Hf2Zr2Si4SeS3 (I4mm)

This crystal was built from HfZrSi2S2 (P4mm; itself made from ZrSiS by substitution) by replacing 25% of the S by Se in an ordered pattern.

How was it computed?
The geometry is from PBE (420 eV cutoff) under symmetry constraints. Values from the machine-learned potential PET-OMAD-S follow a separate relaxation.

Computing times, on virtual CPUs of a shared Intel Xeon (Granite Rapids) server
Method | k-points | One run
PBE | 5×5×5 | 76 s on 1 CPU
PET-OMAD-S | n/a | under 1 s on 1 CPU
One run is the wall time to compute the 12-atom cell from scratch, at fixed geometry with those k-points, plus any analysis of its bands, orbitals and charges, which differs between methods.

The formation energy's elemental references include the S8 molecule.

What does the calculation predict?
Method | Formation energy (eV/atom) | Volume per atom (Å³) | Bulk modulus (GPa)
PBE | −1.133 | 17.40 | 77
PET-OMAD-S | −1.256 | 16.74 | 130

It has no band gap in PBE.

What is known of its stability?
At 0 K, PBE finds no imaginary vibration at the zone centre. Its PBE energy of mixing from HfZrSi2S2 and HfZrSi2Se2 in the P4mm structure is +11 meV/atom.

Where are the atoms?
The crystal is tetragonal, I4mm (No. 107), with a = 5.016 Å, c = 16.596 Å. Its sites are Si 8c (0.250, 0.250, 0.4999); Se 2a (0, 0, 0.3078); S 2a (0, 0, 0.8138), 4b (0, 1/2, 0.1877); Zr 2a (0, 0, 0.1308), 2a (0, 0, 0.6325); Hf 4b (0, 1/2, 0.3701).